ScNi2Al (P63/mmc)

The starting structure is a calculated one from the Open Quantum Materials Database.

The geometry is from r2SCAN (our DFT code, 500 eV cutoff) under symmetry constraints. Values from the hybrid HSE06 (our DFT code) and PBEsol (our DFT code) follow a separate relaxation.

Computing times, on virtual CPUs of a shared AMD EPYC server
Method | k-points | One run
r2SCAN (our DFT code) | 10×10×4 | 32 s on 1 CPU
PBEsol (our DFT code) | 10×10×4 | 24 s on 1 CPU
LAK (VASP) | 10×10×4 | not given
MS-B86bl (VASP) | 10×10×4 | not given
HSE06 (our DFT code) | 8×8×3 | 36 s on 4 CPUs
HSEsol (our DFT code) | 8×8×3 | 39 s on 4 CPUs
PBEsol+DMFT (w2dynamics) | 14×14×6 | not given
One run is the wall time to compute the 8-atom cell from scratch, at fixed geometry with those k-points, plus any analysis of its bands, orbitals and charges, which differs between methods. DMFT's k-points and times are for primitive cells, which can have fewer atoms, and one run covers its bands and all the iterations of its loop.

The properties listed below are for a state with no moment on Ni. The resistivity is only the part that phonons cause in a perfect, ordered crystal, by the Boltzmann equation with harmonic phonons and no thermal expansion. In tests, half of 74 compounds measured 1.1 to 2 times r2SCAN's value, or 1.2 to 2.1 times PBEsol's, in part from their defects. A quarter measured more, carbides often several times as much, and a few about a third less than was computed. The mean over directions is the inverse of the mean conductivity, and is near a polycrystal's value. HSE06 tends to make a metal's bands too wide and its moments too large, so a GGA is often nearer to measurement.

Method | Formation energy (eV/atom) | Volume per atom (Å³) | Resistivity from phonons at 300 K (mean over directions), in μΩ cm | Bulk modulus (GPa)
r2SCAN | −0.593 | 14.37 | 24.6 | n/a
HSE06 | −0.627 | 14.43 | n/a | n/a
PBEsol | −0.603 | 14.14 | 22.5 | 131

It has no band gap in r2SCAN. It has none in HSE06 or HSEsol either. Dynamical mean-field theory (PBEsol+DMFT in w2dynamics; U = 8.5 eV and J = 0.93 eV on Ni d) describes the paramagnet at 600 K. Such results depend on U and J. The paramagnet is a Fermi liquid. It has a mass enhancement of 1.1 and no large unscreened d moment.

At 0 K, r2SCAN finds no imaginary vibration in a supercell of 256 atoms.

The crystal is hexagonal (P63/mmc). Its primitive cell in extended XYZ format, in Å:
8
Lattice="4.0576 0 0 -2.0288 3.514 0 0 0 8.0627" pbc="T T T"
Al 0 0 0
Al 0 0 4.031
Sc 0 2.343 2.016
Sc 2.029 1.171 6.047
Ni 0 2.343 4.686
Ni 2.029 1.171 3.377
Ni 2.029 1.171 0.654
Ni 0 2.343 7.408